Pb3Zn2Te5 (R3m)

This crystal was modelled from Pb3Zn2S5 (Cm; itself made from PbS by substitution) by replacing S by Te.

Our DFT code relaxed the cell in r2SCAN+rVV10, with our DFT code's soft PAW datasets, plane waves to 500 eV, Gaussian smearing of 0.02 eV. That geometry also served for the hybrid HSE06 (VASP). A copy was also relaxed with rVV10 (our DFT code) and r2SCAN+rVV10+SOC (our DFT code).

Computing times, on virtual CPUs of a shared AMD EPYC server
Method | k-points | One run
r2SCAN+rVV10 (our DFT code) | 6×6×6 | 62 s on 2 CPUs
rVV10 (our DFT code) | 6×6×6 | 1.7 min on 1 CPU
MS-PBEl (VASP) | 6×6×6 | not given
r2SCAN+rVV10+SOC (our DFT code) | 6×6×6 | 2.7 min on 4 CPUs
HISS+SOC (our DFT code) | 3×3×3 | 6.4 min on 8 CPUs
HSE06 (VASP) | 3×3×3 | not given
One run is the wall time to compute the 10-atom cell from scratch, at fixed geometry with those k-points, plus any analysis of its bands, orbitals and charges, which differs between methods.

Property | r2SCAN+rVV10 | HSE06 | rVV10 | r2SCAN+rVV10+SOC
Band gap (eV) | 1.12 | 1.37 | 0.70 | 0.73
Formation energy (eV/atom) | −0.444 | n/a | −0.355 | −0.393
Volume per atom (Å³) | 32.62 | n/a | 34.32 | 32.63
Harmonic-mean electron mass (m_e) | 0.197 | n/a | 0.164 | n/a
Harmonic-mean hole mass (m_e) | 0.67 | n/a | 0.50 | n/a
Highest TO phonon at Γ (cm⁻¹) | 193 | n/a | 181 | n/a

In r2SCAN+rVV10 the valence edge is mainly Te p; the conduction edge is mainly Zn s, Pb p and Te s.

At 0 K, r2SCAN+rVV10 finds no imaginary vibration at the zone centre.

data_Pb3Zn2Te5
_symmetry_space_group_name_H-M 'R3m'
_symmetry_Int_Tables_number 160
_cell_length_a 4.434
_cell_length_b 4.434
_cell_length_c 57.476
_cell_angle_alpha 90
_cell_angle_beta 90
_cell_angle_gamma 120
loop_
_atom_site_label
_atom_site_fract_x
_atom_site_fract_y
_atom_site_fract_z
Te1 0 0 0.4926
Te2 0 0 0.0985
Te3 0 0 0.3628
Te4 0 0 0.6245
Te5 0 0 0.2303
Zn1 0 0 0.1443
Zn2 0 0 0.2762
Pb1 0 0 0.8684
Pb2 0 0 0.7365
Pb3 0 0 0.9999

Zn has 4 Te at 2.63 to 2.70 Å.